Computed properties of K2TlTaSe4 (I-42m)

K2TlTaSe4 was modelled from Rb2TlTaSe4 (I-42m) by replacing Rb by K.

How was it computed?
The geometry is from r2SCAN (our DFT code, 500 eV cutoff) under symmetry constraints. Single-point runs followed with the hybrid HSE06 (VASP). Values from PBEsol (our DFT code) and the machine-learned potential MACE-MPA-0 follow a separate relaxation.

Computing times, on virtual CPUs of a shared AMD EPYC server
Method | k-points | One run
r2SCAN (our DFT code) | 5×5×5 | 59 s on 1 CPU
PBEsol (our DFT code) | 5×5×5 | 32 s on 1 CPU
r2SCAN+D3(BJ)-ATM (our DFT code) | 5×5×5 | 28 s on 1 CPU
TM (VASP) | 5×5×5 | not given
HSE06 (VASP) | 3×3×3 | not given
DD-r2SCANH (VASP) | 3×3×3 | not given
MACE-MPA-0 | n/a | under 1 s on 1 CPU
One run is the wall time to compute the 8-atom cell from scratch, at fixed geometry with those k-points, plus any analysis of its bands, orbitals and charges, which differs between methods. One run of DD-r2SCANH (VASP) leaves out the run for its permittivity.

Spin-orbit coupling is left out of the properties listed below, though the crystal holds Tl.

What does the calculation predict?
Property | r2SCAN | HSE06 | PBEsol | MACE-MPA-0
Band gap (eV) | 2.44 | 2.96 | 2.02 | n/a
Formation energy (eV/atom) | −1.123 | n/a | −0.892 | −0.962
Volume per atom (Å³) | 32.19 | n/a | 30.74 | 32.67
Mean static permittivity | 12.4 | n/a | 12.7 | n/a
Harmonic-mean electron mass (m_e) | 1.064 | n/a | 1.020 | n/a
Long-wavelength refractive index | 2.21 | n/a | 2.38 | n/a
Highest TO phonon at Γ (cm⁻¹) | 271 | n/a | 270 | 264

In r2SCAN the gap is direct; the valence edge is mainly Se p; the conduction edge is mainly Ta d and K s.

What is known of its stability?
At 0 K, r2SCAN finds no imaginary vibration at the zone centre, though PBEsol finds almost no stiffness against one strain.

Where are the atoms?
The crystal is tetragonal (I-42m). Its primitive cell in extended XYZ format, in Å:
8
Lattice="-4.0193 4.0193 3.9849 4.0193 -4.0193 3.9849 4.0193 4.0193 -3.9849" pbc="T T T"
Se -1.365 1.365 2.547
Se 1.365 1.365 5.423
Se 1.365 -1.365 2.547
Se 2.654 2.654 1.438
K 4.019 0 0
K 0 4.019 0
Ta 0 0 3.985
Tl 0 0 0